Relaxed structures: Cu3AsSe4

In Cu3AsSe4, one Cu atom in 12 (site 1 of 2) was replaced by Mn, Zn or Hg. All runs used one cell of 32 atoms, in which the atoms and the lattice relaxed.

Mn substituting for Cu (site 1 of 2) in Cu3AsSe4 (I-42m), 1 in 12, spin-polarized, relaxed in PBEsol (VASP):
{"group": "I-4", "cell": {"a": 7.847, "c": 22.106}, "sites": [["As", "8g", 0.2474, 0.7513, 0.3752], ["Cu", "2a", 0, 0, 0], ["Cu", "2b", 0, 0, 0.5], ["Cu", "2c", 0, 0.5, 0.25], ["Cu", "4e", 0, 0, 0.2452], ["Cu", "4f", 0, 0.5, 0.5015], ["Cu", "8g", 0.2495, 0.2496, 0.877], ["Mn", "2d", 0, 0.5, 0.75], ["Se", "8g", 0.0056, 0.2485, 0.9402], ["Se", "8g", 0.0073, 0.2517, 0.441], ["Se", "8g", 0.0078, 0.7461, 0.188], ["Se", "8g", 0.0188, 0.7544, 0.6923]]}

Hg substituting for Cu (site 1 of 2) in Cu3AsSe4 (I-42m), 1 in 12, relaxed in PBEsol (VASP):
{"group": "I-4", "cell": {"a": 7.904, "c": 22.163}, "sites": [["As", "8g", 0.2443, 0.25, 0.1229], ["Cu", "2a", 0, 0, 0], ["Cu", "2b", 0, 0, 0.5], ["Cu", "2c", 0, 0.5, 0.25], ["Cu", "4e", 0, 0, 0.2466], ["Cu", "4f", 0, 0.5, 0.5015], ["Cu", "8g", 0.2414, 0.7475, 0.1219], ["Hg", "2d", 0, 0.5, 0.75], ["Se", "8g", 0.0049, 0.2521, 0.4422], ["Se", "8g", 0.0094, 0.249, 0.9408], ["Se", "8g", 0.0097, 0.7477, 0.19], ["Se", "8g", 0.01, 0.7729, 0.6827]]}
